Relaxed structures: URuB4

Films of URuB4 with (010) faces were cut to different thicknesses. Each has the bulk's composition, and bare surfaces. Indices refer to the conventional cell of the ordered crystal (Cmmm). The in-plane lattice was held at the bulk's, and all atoms relaxed.

URuB4 (Cmmm), relaxed in r2SCAN:
{"group": "Cmmm", "cell": {"a": 7.29, "b": 9.367, "c": 3.516}, "sites": [["B", "4h", 0.1201, 0.5, 0.5], ["B", "4j", 0, 0.093, 0.5], ["B", "8q", 0.2255, 0.1595, 0.5], ["Ru", "4g", 0.186, 0, 0], ["U", "4i", 0, 0.3, 0]]}

The (010) surface of URuB4 (Cmmm), 4.7 Å film, relaxed in r2SCAN:
12
Lattice="3.5161 0 0 0 7.2903 0 0 0 16.7338" pbc="T T F"
U 0 0 6.613
B 1.758 1.946 6.939
B 1.758 5.345 6.939
B 1.758 3.645 7.424
B 1.758 0.871 8.367
Ru 0 2.277 8.367
Ru 0 5.013 8.367
B 1.758 6.42 8.367
B 1.758 3.645 9.31
B 1.758 1.946 9.795
B 1.758 5.345 9.795
U 0 0 10.121

The (010) surface of URuB4 (Cmmm), 4.7 Å film, relaxed in PBEsol:
12
Lattice="3.4789 0 0 0 7.2676 0 0 0 16.7338" pbc="T T F"
U 0 0 6.62
B 1.739 1.934 6.947
B 1.739 5.334 6.947
B 1.739 3.634 7.435
B 1.739 0.866 8.367
Ru 0 2.281 8.367
Ru 0 4.986 8.367
B 1.739 6.401 8.367
B 1.739 3.634 9.299
B 1.739 1.934 9.786
B 1.739 5.334 9.786
U 0 0 10.114

The (010) surface of URuB4 (Cmmm), 9.3 Å film, relaxed in r2SCAN:
24
Lattice="3.5161 0 0 0 7.2903 0 0 0 21.4023" pbc="T T F"
U 0 0 6.618
B 1.758 1.916 6.956
B 1.758 5.374 6.956
B 1.758 3.645 7.375
Ru 0 2.281 8.33
Ru 0 5.009 8.33
B 1.758 0.872 8.418
B 1.758 6.418 8.418
B 1.758 3.645 9.184
B 1.758 2.016 9.86
B 1.758 5.274 9.86
U 0 0 10.221
U 0 3.645 11.182
B 1.758 1.629 11.542
B 1.758 5.661 11.542
B 1.758 0 12.219
B 1.758 2.773 12.984
B 1.758 4.517 12.984
Ru 0 1.364 13.073
Ru 0 5.926 13.073
B 1.758 0 14.028
B 1.758 1.729 14.446
B 1.758 5.562 14.446
U 0 3.645 14.785

The (010) surface of URuB4 (Cmmm), 9.3 Å film, relaxed in PBEsol:
24
Lattice="3.4789 0 0 0 7.2676 0 0 0 21.4023" pbc="T T F"
U 0 0 6.634
B 1.739 1.902 6.972
B 1.739 5.366 6.972
B 1.739 3.634 7.386
Ru 0 2.286 8.331
Ru 0 4.982 8.331
B 1.739 0.869 8.43
B 1.739 6.399 8.43
B 1.739 3.634 9.187
B 1.739 2.009 9.862
B 1.739 5.259 9.862
U 0 0 10.234
U 0 3.634 11.168
B 1.739 1.625 11.54
B 1.739 5.643 11.54
B 1.739 0 12.215
B 1.739 2.765 12.972
B 1.739 4.503 12.972
Ru 0 1.348 13.071
Ru 0 5.919 13.071
B 1.739 0 14.016
B 1.739 1.732 14.43
B 1.739 5.535 14.43
U 0 3.634 14.769

The (010) surface of URuB4 (Cmmm), 14.0 Å film, relaxed in r2SCAN:
36
Lattice="3.5161 0 0 0 7.2903 0 0 0 26.0708" pbc="T T F"
U 0 0 6.606
B 1.758 1.918 6.949
B 1.758 5.372 6.949
B 1.758 3.645 7.365
Ru 0 2.281 8.33
Ru 0 5.009 8.33
B 1.758 0.872 8.408
B 1.758 6.418 8.408
B 1.758 3.645 9.172
B 1.758 2.022 9.854
B 1.758 5.268 9.854
U 0 0 10.212
U 0 3.645 11.166
B 1.758 1.649 11.544
B 1.758 5.641 11.544
B 1.758 0 12.162
Ru 0 1.354 13.035
B 1.758 2.77 13.035
B 1.758 4.521 13.035
Ru 0 5.936 13.035
B 1.758 0 13.909
B 1.758 1.649 14.527
B 1.758 5.641 14.527
U 0 3.645 14.905
U 0 0 15.859
B 1.758 2.022 16.216
B 1.758 5.268 16.216
B 1.758 3.645 16.899
B 1.758 0.872 17.662
Ru 0 2.281 17.741
Ru 0 5.009 17.741
B 1.758 6.418 17.662
B 1.758 3.645 18.706
B 1.758 1.918 19.122
B 1.758 5.372 19.122
U 0 0 19.465

The (010) surface of URuB4 (Cmmm), 14.0 Å film, relaxed in PBEsol:
36
Lattice="3.4789 0 0 0 7.2676 0 0 0 26.0708" pbc="T T F"
U 0 0 6.628
B 1.739 1.904 6.973
B 1.739 5.364 6.973
B 1.739 3.634 7.384
Ru 0 2.284 8.341
Ru 0 4.984 8.341
B 1.739 0.869 8.426
B 1.739 6.398 8.426
B 1.739 3.634 9.184
B 1.739 2.015 9.865
B 1.739 5.253 9.865
U 0 0 10.227
U 0 3.634 11.167
B 1.739 1.644 11.549
B 1.739 5.623 11.549
B 1.739 0 12.164
Ru 0 1.339 13.035
B 1.739 2.76 13.035
B 1.739 4.507 13.035
Ru 0 5.928 13.035
B 1.739 0 13.906
B 1.739 1.644 14.522
B 1.739 5.623 14.522
U 0 3.634 14.904
U 0 0 15.844
B 1.739 2.015 16.206
B 1.739 5.253 16.206
B 1.739 3.634 16.887
B 1.739 0.869 17.644
B 1.739 6.398 17.644
Ru 0 2.284 17.73
Ru 0 4.984 17.73
B 1.739 3.634 18.687
B 1.739 1.904 19.098
B 1.739 5.364 19.098
U 0 0 19.443
